Relaxed structures: Ta4Ni5Sn5

One point defect at a time was put into Ta4Ni5Sn5: Sn vacancy (9-fold site); Ar interstitial. The perfect cell has 28 atoms. Its lattice was held, and the atoms relaxed.

Ta4Ni5Sn5 (I-4), relaxed in r2SCAN:
{"group": "I-4", "cell": {"a": 9.343, "c": 5.94}, "sites": [["Ni", "2b", 0, 0, 0.5], ["Ni", "8g", 0.1078, 0.2864, 0.9771], ["Sn", "2d", 0, 0.5, 0.75], ["Sn", "8g", 0.0898, 0.7808, 0.2566], ["Ta", "8g", 0.0981, 0.8005, 0.7542]]}

Ta4Ni5Sn5 (I-4), relaxed in PBEsol:
{"group": "I-4", "cell": {"a": 9.298, "c": 5.912}, "sites": [["Ni", "2b", 0, 0, 0.5], ["Ni", "8g", 0.1077, 0.2866, 0.9771], ["Sn", "2d", 0, 0.5, 0.75], ["Sn", "8g", 0.0896, 0.7801, 0.2567], ["Ta", "8g", 0.098, 0.8009, 0.754]]}

A neutral Sn vacancy (9-fold site) in Ta4Ni5Sn5 (I-4), 28-atom cell, relaxed in r2SCAN:
27
Lattice="-4.6716 4.6716 2.9701 4.6716 4.6716 2.9701 0 9.3432 -5.9402" pbc="T T T"
Ta -0.793 11.126 -4.464
Ni 1.102 11.94 -3.148
Ni -2.65 10.35 -2.831
Sn 0.849 7.362 -1.451
Ta -1.862 8.43 -1.495
Ta 1.882 10.295 -1.468
Sn -0.822 11.41 -1.48
Ta -3.738 12.239 -1.484
Sn 2.624 13.175 -1.527
Ni 3.69 11.371 -0.123
Ni -0.021 9.36 0.037
Ni 1.961 5.699 0.125
Ni -1.967 13.105 0.099
Ta 2.803 3.768 1.456
Sn -0.025 4.627 1.473
Ta -2.863 5.539 1.476
Sn 3.801 6.711 1.507
Sn -2.101 8.496 1.468
Sn 2.054 10.169 1.466
Ta -0.941 11.265 1.47
Sn 0.033 14.07 1.501
Ta 0.846 7.451 1.559
Ni 0.987 12.011 2.832
Ni -1.065 6.606 2.897
Ni 2.66 8.299 3.108
Sn 0.855 7.245 4.506
Ni -0.01 9.312 5.897

A neutral Sn vacancy (9-fold site) in Ta4Ni5Sn5 (I-4), 28-atom cell, relaxed in PBEsol:
27
Lattice="-4.6492 4.6492 2.9559 4.6492 4.6492 2.9559 0 9.2983 -5.9118" pbc="T T T"
Ta -0.805 11.072 -4.444
Ni 1.1 11.873 -3.146
Ni -2.636 10.301 -2.816
Ta -1.847 8.391 -1.487
Ta 1.873 10.237 -1.461
Sn -0.81 11.365 -1.474
Ta -3.715 12.184 -1.474
Sn 2.6 13.11 -1.521
Sn 0.846 7.319 -1.443
Ni 3.676 11.315 -0.123
Ni -0.017 9.316 0.036
Ni 1.949 5.671 0.126
Ni -1.957 13.048 0.092
Ta 2.798 3.752 1.446
Sn -0.022 4.603 1.472
Ta -2.848 5.514 1.469
Sn 3.786 6.688 1.499
Sn -2.093 8.459 1.458
Sn 2.053 10.119 1.459
Ta -0.938 11.209 1.461
Sn 0.035 14.003 1.495
Ta 0.836 7.419 1.554
Ni 0.982 11.956 2.817
Ni -1.071 6.569 2.889
Ni 2.648 8.26 3.097
Sn 0.844 7.2 4.486
Ni -0.01 9.269 5.871

A neutral Ar interstitial in Ta4Ni5Sn5 (I-4), 28-atom cell, relaxed in r2SCAN:
29
Lattice="-4.6716 4.6716 2.9701 4.6716 4.6716 2.9701 0 9.3432 -5.9402" pbc="T T T"
Ta -0.948 11.236 -4.423
Ni 1.02 12.006 -3.112
Ni -2.658 10.349 -2.828
Ta -1.88 8.394 -1.507
Ta 1.87 10.248 -1.512
Sn 2.793 13.12 -1.53
Ar 0.003 14.027 -1.49
Sn -2.77 14.879 -1.545
Sn 0.821 7.277 -1.429
Sn -0.856 11.237 -1.422
Ta -3.713 12.119 -1.447
Ni 3.672 11.304 -0.104
Ni 0.008 9.31 0.016
Ni 2.003 5.686 0.128
Ni -2.03 12.975 0.169
Sn 0.001 4.683 1.332
Sn -2.064 8.535 1.43
Sn 2.027 10.179 1.441
Ta 2.794 3.753 1.451
Ta -2.782 5.635 1.457
Sn 3.829 6.718 1.524
Ta 0.913 7.476 1.506
Ta -0.919 11.207 1.51
Sn -0.001 14.001 1.633
Ni -1.021 6.726 2.808
Ni 1.003 12.009 2.848
Ni 4.657 4.706 2.951
Ni 2.689 8.359 3.069
Sn 0.882 7.472 4.502

A neutral Ar interstitial in Ta4Ni5Sn5 (I-4), 28-atom cell, relaxed in PBEsol:
29
Lattice="-4.6492 4.6492 2.9559 4.6492 4.6492 2.9559 0 9.2983 -5.9118" pbc="T T T"
Ta -0.943 11.179 -4.404
Ni 1.011 11.954 -3.094
Ni -2.652 10.296 -2.819
Ta -1.867 8.354 -1.498
Ta 1.856 10.199 -1.502
Sn 2.768 13.06 -1.522
Ar 0.002 13.958 -1.483
Sn -2.746 14.808 -1.535
Sn 0.817 7.237 -1.424
Sn -0.853 11.193 -1.417
Ta -3.701 12.067 -1.443
Ni 3.656 11.249 -0.105
Ni 0.008 9.266 0.015
Ni 1.994 5.658 0.128
Ni -2.016 12.916 0.164
Sn 0.001 4.661 1.336
Ta 2.785 3.738 1.447
Sn -2.06 8.494 1.424
Sn 2.024 10.128 1.434
Ta -2.773 5.603 1.452
Sn 3.815 6.693 1.516
Ta 0.91 7.443 1.498
Ta -0.911 11.148 1.501
Sn -0.001 13.933 1.614
Ni -1.014 6.688 2.799
Ni 0.998 11.952 2.833
Ni 4.636 4.683 2.938
Ni 2.678 8.32 3.056
Sn 0.875 7.424 4.48
